Crystal record: Cs3Mg3Br5Cl4 (P-1)

Cs3Mg3Br5Cl4 was modelled from CsMnCl3 (R-3m) by replacing Mn by Mg, then replacing 55.6% of the Cl by Br in an ordered pattern.

VASP relaxed the cell in r2SCAN, with PBE PAW potentials (Mg, Cl, Br, Cs_sv), a 450 eV cutoff, Gaussian smearing of 0.02 eV. That geometry also served for the hybrid PBE0@PBE (GPAW). A copy was also relaxed with PBEsol (VASP).

Computing times, on virtual CPUs of a shared server
Method | k-points | One run
r2SCAN (VASP) | 4×4×4 | not given
r2SCAN (GPAW) | 4×4×4 | 66 min on 8 CPUs
PBEsol (VASP) | 4×4×4 | not given
revTPSS (VASP) | 4×4×4 | not given
PBE0@PBE (GPAW) | 2×2×2 | 3.8 min on 4 CPUs
One run is the wall time to compute the 15-atom cell from scratch, at fixed geometry with those k-points, plus any analysis of its bands, orbitals and charges, which differs between methods.

The formation energy's elemental references include the Br2 molecule.

The crystal is triclinic (P-1). Its primitive cell in POSCAR format:
Cs3Mg3Br5Cl4
1.0
-0.0278 7.4125 0.0347
-6.5707 3.7303 0.0709
2.1224 -3.6714 9.2794
Br Cl Mg Cs
5 4 3 3
Direct
0.266 0.2943 0.331
0.2666 0.7752 0.3276
0.734 0.7057 0.669
0.7334 0.2248 0.6724
0.5 0 0
0.7287 0.3035 0.3232
0.2713 0.6965 0.6768
0.5 0.5 0
0 0.5 0
0.6246 0.6026 0.85
0.3754 0.3974 0.15
0.5 0.5 0.5
0.7698 0.7841 0.3363
0.2302 0.2159 0.6637
0 0 0

Method | Band gap (eV) | Formation energy (eV/atom) | Volume per atom (Å³) | Harmonic-mean electron mass (m_e)
r2SCAN | 4.92 | −2.114 | 30.18 | 0.406
PBE0@PBE | 6.14 | n/a | n/a | n/a
PBEsol | 4.11 | −1.896 | 29.31 | 0.370

In r2SCAN the gap is indirect; the valence edge is mainly Br p.

At 0 K, the machine-learned potential SevenNet-0 finds no imaginary vibration in a supercell of 60 atoms. Its r2SCAN energy of mixing from CsMgCl3 and CsMgBr3 in the R-3m structure is +5 meV/atom.